Relaxed structures: Ta2W2MoN5

In Ta2W2MoN5, one Ta atom in 8 was replaced by Zr or Hf. All runs used one cell of 40 atoms, in which the atoms and the lattice relaxed.

Zr substituting for Ta in Ta2W2MoN5 (P-6m2), 1 in 8, relaxed in r2SCAN (VASP) (doubtful: the cells may differ in a second way, such as a distortion that only some of them made, so their differences needn't come from the stated change):
{"group": "P3m1", "cell": {"a": 5.809, "c": 14.486}, "sites": [["Mo", "1c", "2/3", "1/3", 0], ["Mo", "3d", 0.1475, 0.2951, 0.9997], ["N", "1a", 0, 0, 0.1114], ["N", "1a", 0, 0, 0.2992], ["N", "1a", 0, 0, 0.5004], ["N", "1a", 0, 0, 0.7016], ["N", "1a", 0, 0, 0.8893], ["N", "3d", 0.0009, 0.5004, 0.8917], ["N", "3d", 0.0014, 0.5007, 0.1072], ["N", "3d", 0.0035, 0.5018, 0.2955], ["N", "3d", 0.0043, 0.5021, 0.5032], ["N", "3d", 0.5004, 0.0007, 0.7016], ["Ta", "1c", "2/3", "1/3", 0.6012], ["Ta", "3d", 0.1665, 0.333, 0.3997], ["Ta", "3d", 0.1672, 0.3343, 0.6012], ["W", "1c", "2/3", "1/3", 0.1985], ["W", "1c", "2/3", "1/3", 0.8009], ["W", "3d", 0.1675, 0.335, 0.1999], ["W", "3d", 0.1676, 0.3353, 0.7997], ["Zr", "1c", "2/3", "1/3", 0.3997]]}

Zr substituting for Ta in Ta2W2MoN5 (P-6m2), 1 in 8, relaxed in PBEsol (VASP) (doubtful: the cells may differ in a second way, such as a distortion that only some of them made, so their differences needn't come from the stated change):
{"group": "P3m1", "cell": {"a": 5.778, "c": 14.365}, "sites": [["Mo", "1c", "2/3", "1/3", 0.0005], ["Mo", "3d", 0.1524, 0.3047, 0.9995], ["N", "1a", 0, 0, 0.1088], ["N", "1a", 0, 0, 0.2987], ["N", "1a", 0, 0, 0.5002], ["N", "1a", 0, 0, 0.702], ["N", "1a", 0, 0, 0.8917], ["N", "3d", 0.002, 0.501, 0.8942], ["N", "3d", 0.0021, 0.5011, 0.1048], ["N", "3d", 0.0039, 0.5019, 0.295], ["N", "3d", 0.0043, 0.5022, 0.503], ["N", "3d", 0.5002, 0.0005, 0.7023], ["Ta", "1c", "2/3", "1/3", 0.6015], ["Ta", "3d", 0.1667, 0.3335, 0.3993], ["Ta", "3d", 0.1671, 0.3343, 0.6015], ["W", "1c", "2/3", "1/3", 0.1977], ["W", "1c", "2/3", "1/3", 0.8021], ["W", "3d", 0.1668, 0.3336, 0.1988], ["W", "3d", 0.167, 0.3341, 0.8007], ["Zr", "1c", "2/3", "1/3", 0.3993]]}

Hf substituting for Ta in Ta2W2MoN5 (P-6m2), 1 in 8, relaxed in r2SCAN (VASP) (doubtful: the cells may differ in a second way, such as a distortion that only some of them made, so their differences needn't come from the stated change):
{"group": "P3m1", "cell": {"a": 5.804, "c": 14.477}, "sites": [["Hf", "1c", "2/3", "1/3", 0.3998], ["Mo", "1c", "2/3", "1/3", 0.0002], ["Mo", "3d", 0.1476, 0.2953, 0.9998], ["N", "1a", 0, 0, 0.1113], ["N", "1a", 0, 0, 0.299], ["N", "1a", 0, 0, 0.5003], ["N", "1a", 0, 0, 0.7013], ["N", "1a", 0, 0, 0.8893], ["N", "3d", 0.0008, 0.5004, 0.2965], ["N", "3d", 0.0009, 0.5004, 0.8918], ["N", "3d", 0.0015, 0.5007, 0.1075], ["N", "3d", 0.0018, 0.5009, 0.5023], ["N", "3d", 0.5004, 0.0007, 0.7014], ["Ta", "1c", "2/3", "1/3", 0.601], ["Ta", "3d", 0.1663, 0.3325, 0.3996], ["Ta", "3d", 0.1671, 0.3342, 0.6008], ["W", "1c", "2/3", "1/3", 0.1988], ["W", "1c", "2/3", "1/3", 0.8008], ["W", "3d", 0.1674, 0.3348, 0.2002], ["W", "3d", 0.1677, 0.3353, 0.7995]]}

Hf substituting for Ta in Ta2W2MoN5 (P-6m2), 1 in 8, relaxed in PBEsol (VASP) (doubtful: the cells may differ in a second way, such as a distortion that only some of them made, so their differences needn't come from the stated change):
{"group": "P3m1", "cell": {"a": 5.773, "c": 14.358}, "sites": [["Hf", "1c", "2/3", "1/3", 0.3994], ["Mo", "1c", "2/3", "1/3", 0.0006], ["Mo", "3d", 0.1524, 0.3049, 0.9996], ["N", "1a", 0, 0, 0.1089], ["N", "1a", 0, 0, 0.2986], ["N", "1a", 0, 0, 0.5002], ["N", "1a", 0, 0, 0.7017], ["N", "1a", 0, 0, 0.8916], ["N", "3d", 0.0013, 0.5007, 0.296], ["N", "3d", 0.002, 0.501, 0.8942], ["N", "3d", 0.002, 0.501, 0.5022], ["N", "3d", 0.0023, 0.5011, 0.105], ["N", "3d", 0.5002, 0.0004, 0.7021], ["Ta", "1c", "2/3", "1/3", 0.6014], ["Ta", "3d", 0.1665, 0.333, 0.3992], ["Ta", "3d", 0.1671, 0.3343, 0.6012], ["W", "1c", "2/3", "1/3", 0.1979], ["W", "1c", "2/3", "1/3", 0.802], ["W", "3d", 0.1668, 0.3336, 0.1991], ["W", "3d", 0.167, 0.3341, 0.8006]]}
